Relaxed structures: MgCd

In MgCd, one Cd atom in 16 was replaced by Al or Hg. All runs used one cell of 32 atoms, in which the atoms and the lattice relaxed.

MgCd (Pmma), relaxed in PBE (VASP) (doubtful: the k-mesh, or the interpolation on it, may be too coarse):
{"group": "Pmma", "cell": {"a": 5.011, "b": 3.286, "c": 5.238}, "sites": [["Cd", "2e", 0.25, 0, 0.8147], ["Mg", "2f", 0.25, 0.5, 0.3127]]}

MgCd (Pmma), relaxed in TPSS (VASP) (doubtful: the k-mesh, or the interpolation on it, may be too coarse):
{"group": "Pmma", "cell": {"a": 4.972, "b": 3.241, "c": 5.233}, "sites": [["Cd", "2e", 0.25, 0, 0.8188], ["Mg", "2f", 0.25, 0.5, 0.315]]}

Al substituting for Cd in MgCd (Pmma), 1 in 16, relaxed in PBE (VASP) (doubtful: the k-mesh, or the interpolation on it, may be too coarse):
{"group": "Imm2", "cell": {"a": 10.042, "b": 12.997, "c": 10.509}, "sites": [["Al", "2a", 0, 0, 0.7149], ["Cd", "2a", 0, 0, 0.2168], ["Cd", "2b", 0, 0.5, 0.2167], ["Cd", "2b", 0, 0.5, 0.717], ["Cd", "4c", 0.2469, 0, 0.536], ["Cd", "4c", 0.2498, 0, 0.0337], ["Cd", "4d", 0, 0.2472, 0.7164], ["Cd", "4d", 0, 0.2502, 0.2164], ["Cd", "8e", 0.2495, 0.25, 0.033], ["Mg", "4d", 0, 0.1233, 0.965], ["Mg", "4d", 0, 0.1246, 0.4683], ["Mg", "4d", 0, 0.375, 0.4677], ["Mg", "4d", 0, 0.3755, 0.9674], ["Mg", "8e", 0.2486, 0.1237, 0.7825], ["Mg", "8e", 0.2496, 0.3747, 0.7826]]}

Hg substituting for Cd in MgCd (Pmma), 1 in 16, relaxed in PBE (VASP) (doubtful: the k-mesh, or the interpolation on it, may be too coarse):
{"group": "Imm2", "cell": {"a": 10.043, "b": 13.172, "c": 10.428}, "sites": [["Cd", "2a", 0, 0, 0.22], ["Cd", "2b", 0, 0.5, 0.2179], ["Cd", "2b", 0, 0.5, 0.7181], ["Cd", "4c", 0.2467, 0.5, 0.0291], ["Cd", "4c", 0.2494, 0.5, 0.5321], ["Cd", "4d", 0, 0.2494, 0.2193], ["Cd", "4d", 0, 0.2545, 0.7182], ["Cd", "8e", 0.25, 0.2514, 0.5311], ["Hg", "2a", 0, 0, 0.723], ["Mg", "4d", 0, 0.1241, 0.4752], ["Mg", "4d", 0, 0.1244, 0.9687], ["Mg", "4d", 0, 0.3738, 0.9696], ["Mg", "4d", 0, 0.3755, 0.4667], ["Mg", "8e", 0.2474, 0.1245, 0.7782], ["Mg", "8e", 0.2486, 0.1251, 0.2815]]}

Hg substituting for Cd in MgCd (Pmma), 1 in 16, relaxed in TPSS (VASP) (doubtful: the k-mesh, or the interpolation on it, may be too coarse):
{"group": "Imm2", "cell": {"a": 9.944, "b": 13.011, "c": 10.422}, "sites": [["Cd", "2a", 0, 0, 0.2177], ["Cd", "2b", 0, 0.5, 0.2158], ["Cd", "2b", 0, 0.5, 0.716], ["Cd", "4c", 0.2472, 0.5, 0.0315], ["Cd", "4c", 0.2495, 0.5, 0.5341], ["Cd", "4d", 0, 0.2497, 0.217], ["Cd", "4d", 0, 0.2543, 0.7161], ["Cd", "8e", 0.25, 0.2488, 0.0333], ["Hg", "2a", 0, 0, 0.7206], ["Mg", "4d", 0, 0.1243, 0.4734], ["Mg", "4d", 0, 0.1245, 0.9677], ["Mg", "4d", 0, 0.3741, 0.9683], ["Mg", "4d", 0, 0.3754, 0.4657], ["Mg", "8e", 0.2477, 0.1246, 0.7796], ["Mg", "8e", 0.2486, 0.1251, 0.2826]]}
